Relaxed structures: AgAlO2

Superlattices of AgAlO2 and AuAlO2 were built with (0001) interfaces. Each has n planes of Ag and then n of Au, and n was varied. Each stands free: its atoms and lattice relaxed, so the two kinds of layer share one in-plane lattice. The two pure crystals are given unstrained, in the same structure.

AgAlO2 (P63/mmc), relaxed in SCAN+rVV10 (VASP):
{"group": "P6_3/mmc", "cell": {"a": 2.868, "c": 12.206}, "sites": [["Ag", "2c", "1/3", "2/3", 0.25], ["Al", "2a", 0, 0, 0], ["O", "4f", "1/3", "2/3", 0.0782]]}

AgAlO2 (P63/mmc), relaxed in LAK (VASP):
{"group": "P6_3/mmc", "cell": {"a": 2.91, "c": 12.417}, "sites": [["Ag", "2c", "1/3", "2/3", 0.25], ["Al", "2a", 0, 0, 0], ["O", "4f", "1/3", "2/3", 0.0767]]}

AgAuAl2O4 (P-6m2), 1 + 1 superlattice, relaxed in r2SCAN (VASP):
{"group": "P-6m2", "cell": {"a": 2.89, "c": 12.243}, "sites": [["Ag", "1d", "1/3", "2/3", 0.5], ["Al", "2i", "2/3", "1/3", 0.2499], ["Au", "1a", 0, 0, 0], ["O", "2g", 0, 0, 0.1729], ["O", "2h", "1/3", "2/3", 0.3277]]}

AgAuAl2O4 (P-6m2), 1 + 1 superlattice, relaxed in PBEsol (VASP):
{"group": "P-6m2", "cell": {"a": 2.89, "c": 12.181}, "sites": [["Ag", "1d", "1/3", "2/3", 0.5], ["Al", "2i", "2/3", "1/3", 0.2502], ["Au", "1a", 0, 0, 0], ["O", "2g", 0, 0, 0.1723], ["O", "2h", "1/3", "2/3", 0.3286]]}

AgAuAl2O4 (P-6m2), 1 + 1 superlattice, relaxed in SCAN+rVV10 (VASP):
{"group": "P-6m2", "cell": {"a": 2.877, "c": 12.181}, "sites": [["Ag", "1d", "1/3", "2/3", 0.5], ["Al", "2i", "2/3", "1/3", 0.2498], ["Au", "1a", 0, 0, 0], ["O", "2g", 0, 0, 0.1724], ["O", "2h", "1/3", "2/3", 0.328]]}

AgAuAl2O4 (P-6m2), 1 + 1 superlattice, relaxed in LAK (VASP):
{"group": "P-6m2", "cell": {"a": 2.922, "c": 12.396}, "sites": [["Ag", "1d", "1/3", "2/3", 0.5], ["Al", "2i", "2/3", "1/3", 0.2497], ["Au", "1a", 0, 0, 0], ["O", "2g", 0, 0, 0.1738], ["O", "2h", "1/3", "2/3", 0.3265]]}

AgAuAl2O4 (P-3m1), 2 + 2 superlattice, relaxed in PBEsol (VASP):
{"group": "P-3m1", "cell": {"a": 2.89, "c": 24.362}, "sites": [["Ag", "2d", "1/3", "2/3", 0.3751], ["Al", "1a", 0, 0, 0], ["Al", "1b", 0, 0, 0.5], ["Al", "2c", 0, 0, 0.2502], ["Au", "2d", "1/3", "2/3", 0.8749], ["O", "2d", "1/3", "2/3", 0.2894], ["O", "2d", "1/3", "2/3", 0.4608], ["O", "2d", "1/3", "2/3", 0.7887], ["O", "2d", "1/3", "2/3", 0.9611]]}

AgAuAl2O4 (P-3m1), 2 + 2 superlattice, relaxed in SCAN+rVV10 (VASP):
{"group": "P-3m1", "cell": {"a": 2.877, "c": 24.363}, "sites": [["Ag", "2d", "1/3", "2/3", 0.3749], ["Al", "1a", 0, 0, 0], ["Al", "1b", 0, 0, 0.5], ["Al", "2c", 0, 0, 0.2498], ["Au", "2d", "1/3", "2/3", 0.875], ["O", "2d", "1/3", "2/3", 0.2889], ["O", "2d", "1/3", "2/3", 0.4609], ["O", "2d", "1/3", "2/3", 0.7889], ["O", "2d", "1/3", "2/3", 0.9613]]}

AuAlO2 (P63/mmc), relaxed in SCAN+rVV10 (VASP):
{"group": "P6_3/mmc", "cell": {"a": 2.885, "c": 12.151}, "sites": [["Al", "2a", 0, 0, 0], ["Au", "2c", "1/3", "2/3", 0.25], ["O", "4f", "1/3", "2/3", 0.0774]]}

AuAlO2 (P63/mmc), relaxed in LAK (VASP):
{"group": "P6_3/mmc", "cell": {"a": 2.934, "c": 12.366}, "sites": [["Al", "2a", 0, 0, 0], ["Au", "2c", "1/3", "2/3", 0.25], ["O", "4f", "1/3", "2/3", 0.076]]}
